Relaxed structures: IrPdSi2

Biaxial strain was applied to IrPdSi2 in the (001) plane. Positive strain is tensile. Indices refer to the conventional cell of the ordered crystal (Pmn21). The atoms and the rest of the lattice relaxed, so that the only stress is the imposed one.

IrPdSi2 (Pmn21), relaxed in r2SCAN (VASP):
{"group": "Pmn2_1", "cell": {"a": 3.509, "b": 5.448, "c": 6.07}, "sites": [["Ir", "2a", 0, 0.2508, 0.7003], ["Pd", "2a", 0, 0.7523, 0.8025], ["Si", "2a", 0, 0.4376, 0.0754], ["Si", "2a", 0, 0.9253, 0.4218]]}

IrPdSi2 (Pmn21), -3% biaxial strain in the (001) plane, relaxed in r2SCAN (VASP):
{"group": "Pmn2_1", "cell": {"a": 3.404, "b": 5.284, "c": 6.232}, "sites": [["Ir", "2a", 0, 0.2524, 0.6999], ["Pd", "2a", 0, 0.7538, 0.802], ["Si", "2a", 0, 0.4369, 0.0708], ["Si", "2a", 0, 0.9245, 0.4273]]}

IrPdSi2 (Pmn21), -3% biaxial strain in the (001) plane, relaxed in PBEsol (Quantum ESPRESSO):
{"group": "Pmn2_1", "cell": {"a": 3.386, "b": 5.265, "c": 6.208}, "sites": [["Ir", "2a", 0, 0.2536, 0.6982], ["Pd", "2a", 0, 0.7552, 0.8037], ["Si", "2a", 0, 0.4358, 0.0715], ["Si", "2a", 0, 0.9248, 0.4267]]}

IrPdSi2 (Pmn21), -3% biaxial strain in the (001) plane, relaxed in PBE (VASP):
{"group": "Pmn2_1", "cell": {"a": 3.421, "b": 5.315, "c": 6.271}, "sites": [["Ir", "2a", 0, 0.2526, 0.6994], ["Pd", "2a", 0, 0.7543, 0.8025], ["Si", "2a", 0, 0.4372, 0.0712], ["Si", "2a", 0, 0.9251, 0.4268]]}

IrPdSi2 (Pmn21), -1.5% biaxial strain in the (001) plane, relaxed in r2SCAN (VASP):
{"group": "Pmn2_1", "cell": {"a": 3.457, "b": 5.366, "c": 6.149}, "sites": [["Ir", "2a", 0, 0.2518, 0.7002], ["Pd", "2a", 0, 0.7532, 0.8022], ["Si", "2a", 0, 0.4372, 0.0731], ["Si", "2a", 0, 0.9249, 0.4245]]}

IrPdSi2 (Pmn21), -1.5% biaxial strain in the (001) plane, relaxed in PBEsol (Quantum ESPRESSO):
{"group": "Pmn2_1", "cell": {"a": 3.438, "b": 5.346, "c": 6.12}, "sites": [["Ir", "2a", 0, 0.2533, 0.6983], ["Pd", "2a", 0, 0.755, 0.804], ["Si", "2a", 0, 0.4362, 0.074], ["Si", "2a", 0, 0.9251, 0.4238]]}

IrPdSi2 (Pmn21), -1.5% biaxial strain in the (001) plane, relaxed in PBE (VASP):
{"group": "Pmn2_1", "cell": {"a": 3.474, "b": 5.397, "c": 6.183}, "sites": [["Ir", "2a", 0, 0.2521, 0.6996], ["Pd", "2a", 0, 0.7539, 0.8028], ["Si", "2a", 0, 0.4376, 0.0736], ["Si", "2a", 0, 0.9255, 0.424]]}

IrPdSi2 (Pmn21), +1.5% biaxial strain in the (001) plane, relaxed in r2SCAN (VASP):
{"group": "Pmn2_1", "cell": {"a": 3.562, "b": 5.53, "c": 5.993}, "sites": [["Ir", "2a", 0, 0.2494, 0.7005], ["Pd", "2a", 0, 0.7511, 0.8029], ["Si", "2a", 0, 0.4378, 0.0776], ["Si", "2a", 0, 0.9257, 0.419]]}

IrPdSi2 (Pmn21), +1.5% biaxial strain in the (001) plane, relaxed in PBEsol (Quantum ESPRESSO):
{"group": "Pmn2_1", "cell": {"a": 3.543, "b": 5.509, "c": 5.955}, "sites": [["Ir", "2a", 0, 0.2518, 0.6984], ["Pd", "2a", 0, 0.7538, 0.8047], ["Si", "2a", 0, 0.4371, 0.0789], ["Si", "2a", 0, 0.926, 0.418]]}

IrPdSi2 (Pmn21), +1.5% biaxial strain in the (001) plane, relaxed in PBE (VASP):
{"group": "Pmn2_1", "cell": {"a": 3.58, "b": 5.562, "c": 6.022}, "sites": [["Ir", "2a", 0, 0.2502, 0.6999], ["Pd", "2a", 0, 0.7523, 0.8035], ["Si", "2a", 0, 0.4383, 0.0784], ["Si", "2a", 0, 0.9265, 0.4182]]}

IrPdSi2 (Pmn21), +3% biaxial strain in the (001) plane, relaxed in r2SCAN (VASP):
{"group": "Pmn2_1", "cell": {"a": 3.615, "b": 5.611, "c": 5.919}, "sites": [["Ir", "2a", 0, 0.2477, 0.7007], ["Pd", "2a", 0, 0.7495, 0.8033], ["Si", "2a", 0, 0.4378, 0.0797], ["Si", "2a", 0, 0.9262, 0.4163]]}

IrPdSi2 (Pmn21), +3% biaxial strain in the (001) plane, relaxed in PBEsol (Quantum ESPRESSO):
{"group": "Pmn2_1", "cell": {"a": 3.595, "b": 5.59, "c": 5.876}, "sites": [["Ir", "2a", 0, 0.2506, 0.6985], ["Pd", "2a", 0, 0.7528, 0.8051], ["Si", "2a", 0, 0.4375, 0.0814], ["Si", "2a", 0, 0.9266, 0.415]]}

IrPdSi2 (Pmn21), +3% biaxial strain in the (001) plane, relaxed in PBE (VASP):
{"group": "Pmn2_1", "cell": {"a": 3.633, "b": 5.644, "c": 5.944}, "sites": [["Ir", "2a", 0, 0.2488, 0.7001], ["Pd", "2a", 0, 0.7511, 0.804], ["Si", "2a", 0, 0.4385, 0.0807], ["Si", "2a", 0, 0.9269, 0.4152]]}

IrPdSi2 (Pmn21), +3% biaxial strain in the (001) plane, other dimensions held, relaxed in r2SCAN (VASP):
{"group": "Pmn2_1", "cell": {"a": 3.615, "b": 5.611, "c": 6.07}, "sites": [["Ir", "2a", 0, 0.2461, 0.703], ["Pd", "2a", 0, 0.7479, 0.8014], ["Si", "2a", 0, 0.4404, 0.0772], ["Si", "2a", 0, 0.9274, 0.4185]]}

IrPdSi2 (Pmn21), +3% biaxial strain in the (001) plane, other dimensions held, relaxed in PBEsol (Quantum ESPRESSO):
{"group": "Pmn2_1", "cell": {"a": 3.595, "b": 5.59, "c": 6.036}, "sites": [["Ir", "2a", 0, 0.2487, 0.7007], ["Pd", "2a", 0, 0.7509, 0.8032], ["Si", "2a", 0, 0.4401, 0.0786], ["Si", "2a", 0, 0.9278, 0.4175]]}

IrPdSi2 (Pmn21), +3% biaxial strain in the (001) plane, other dimensions held, relaxed in PBE (VASP):
{"group": "Pmn2_1", "cell": {"a": 3.633, "b": 5.644, "c": 6.101}, "sites": [["Ir", "2a", 0, 0.2469, 0.7024], ["Pd", "2a", 0, 0.7492, 0.802], ["Si", "2a", 0, 0.4412, 0.0781], ["Si", "2a", 0, 0.9282, 0.4176]]}
